Relaxed structures: RbK4CuO2Se

One point defect at a time was put into RbK4CuO2Se: Cu vacancy; Rb vacancy. The perfect cell has 36 atoms. Its lattice was held, and the atoms relaxed.

RbK4CuO2Se (P4/mmm), relaxed in PBEsol (VASP):
{"group": "P4/mmm", "cell": {"a": 5.239, "c": 9.017}, "sites": [["Cu", "1b", 0, 0, 0.5], ["K", "4i", 0, 0.5, 0.2582], ["O", "2g", 0, 0, 0.3019], ["Rb", "1a", 0, 0, 0], ["Se", "1c", 0.5, 0.5, 0]]}

RbK4CuO2Se (P4/mmm), relaxed in LDA+U (SIESTA):
{"group": "P4/mmm", "cell": {"a": 5.088, "c": 8.887}, "sites": [["Cu", "1b", 0, 0, 0.5], ["K", "4i", 0, 0.5, 0.2553], ["O", "2g", 0, 0, 0.2997], ["Rb", "1a", 0, 0, 0], ["Se", "1c", 0.5, 0.5, 0]]}

A neutral Cu vacancy in RbK4CuO2Se (P4/mmm), 36-atom cell, spin-polarized, relaxed in PBEsol (VASP):
{"group": "I4/mmm", "cell": {"a": 10.479, "c": 18.035}, "sites": [["Cu", "2b", 0, 0, 0.5], ["Cu", "4c", 0, 0.5, 0], ["K", "16n", 0, 0.2441, 0.1198], ["K", "16n", 0, 0.2508, 0.3772], ["O", "4e", 0, 0, 0.1083], ["O", "4e", 0, 0, 0.4018], ["O", "8g", 0, 0.5, 0.0985], ["Rb", "4d", 0, 0.5, 0.25], ["Rb", "4e", 0, 0, 0.2514], ["Se", "8f", 0.25, 0.25, 0.25]]}

A neutral Cu vacancy in RbK4CuO2Se (P4/mmm), 36-atom cell, spin-polarized, relaxed in LDA+U (SIESTA):
{"group": "I4/mmm", "cell": {"a": 10.176, "c": 17.774}, "sites": [["Cu", "2b", 0, 0, 0.5], ["Cu", "4c", 0, 0.5, 0], ["K", "16n", 0, 0.2464, 0.1195], ["K", "16n", 0, 0.2501, 0.3763], ["O", "4e", 0, 0, 0.1035], ["O", "4e", 0, 0, 0.4], ["O", "8g", 0, 0.5, 0.0998], ["Rb", "4d", 0, 0.5, 0.25], ["Rb", "4e", 0, 0, 0.2499], ["Se", "8f", 0.25, 0.25, 0.25]]}

A neutral Rb vacancy in RbK4CuO2Se (P4/mmm), 36-atom cell, spin-polarized, relaxed in PBEsol (VASP):
{"group": "I4/mmm", "cell": {"a": 10.479, "c": 18.035}, "sites": [["Cu", "4d", 0, 0.5, 0.25], ["Cu", "4e", 0, 0, 0.2511], ["K", "16n", 0, 0.2397, 0.1161], ["K", "16n", 0, 0.2505, 0.37], ["O", "4e", 0, 0, 0.1538], ["O", "4e", 0, 0, 0.3491], ["O", "8g", 0, 0.5, 0.1515], ["Rb", "2b", 0, 0, 0.5], ["Rb", "4c", 0, 0.5, 0], ["Se", "8h", 0.2423, 0.2423, 0.5]]}

A neutral Rb vacancy in RbK4CuO2Se (P4/mmm), 36-atom cell, spin-polarized, relaxed in LDA+U (SIESTA):
{"group": "I4/mmm", "cell": {"a": 10.176, "c": 17.774}, "sites": [["Cu", "4d", 0, 0.5, 0.25], ["Cu", "4e", 0, 0, 0.2506], ["K", "16n", 0, 0.2408, 0.1154], ["K", "16n", 0, 0.2505, 0.3706], ["O", "4e", 0, 0, 0.152], ["O", "4e", 0, 0, 0.3499], ["O", "8g", 0, 0.5, 0.1502], ["Rb", "2b", 0, 0, 0.5], ["Rb", "4c", 0, 0.5, 0], ["Se", "8h", 0.2422, 0.2422, 0.5]]}
